WTiO4 (Pmc21)

The starting structure is that of TiO2 (Pnma), with 1/2 of the Ti replaced by W in one ordered arrangement.

How was it computed?
Structure relaxed by r2SCAN in our DFT code. Relaxed separately: PBEsol (our DFT code).

Computing times, on virtual CPUs of a shared AMD EPYC server
Method | k-points | One run
r2SCAN (our DFT code) | 9×4×6 | 1.9 min on 1 CPU
r2SCAN (GPAW) | 9×4×6 | not given
PBEsol (our DFT code) | 9×4×6 | 76 s on 1 CPU
OFR2 (VASP) | 9×4×6 | not given
r2SCAN+rVV10 (VASP) | 9×4×6 | not given
HSE06 (VASP) | 5×2×4 | not given
HSE12s+SOC (our DFT code) | 5×2×4 | 4.8 min on 4 CPUs
One run is the wall time to compute the 12-atom cell from scratch, at fixed geometry with those k-points, plus any analysis of its bands, orbitals and charges, which differs between methods.

The density of states is a broadened average over interpolated bands, and can be 20% or more from the value at the Fermi level itself.

Where are the atoms?
The crystal is orthorhombic (Pmc21). Its primitive cell in POSCAR format:
WTiO4
1.0
3.9002 0 0
0 9.1117 0
0 0 5.526
O Ti W
8 2 2
Direct
0 0.6687 0.4619
0.5 0.4902 0.238
0 0.9438 0.8332
0.5 0.8491 0.4626
0 0.3313 0.9619
0.5 0.5098 0.738
0 0.0562 0.3332
0.5 0.1509 0.9626
0 0.8894 0.5258
0 0.1106 0.0258
0.5 0.6364 0.4785
0.5 0.3636 0.9785

What is known of its stability?
At 0 K, PBEsol finds no imaginary vibration at the zone centre.

What does the calculation predict?
Formation energy (eV/atom): r2SCAN gives −2.429, PBEsol gives −2.321
Volume per atom (Å³): r2SCAN gives 16.36, PBEsol gives 16.38
Bulk modulus (GPa): PBEsol gives 39
Density of states within 0.4 eV of E_F (states/eV per atom): r2SCAN gives 0.47, PBEsol gives 0.46
Shear modulus (GPa): PBEsol gives 30
Debye temperature from elasticity (K): PBEsol gives 317
Highest phonon at Γ (cm⁻¹): PBEsol gives 828

It has no band gap in r2SCAN, and the states at the Fermi level are mainly Ti d and W d. The machine-learned potential SevenNet-0 has no result, as it relaxes the crystal to another structure.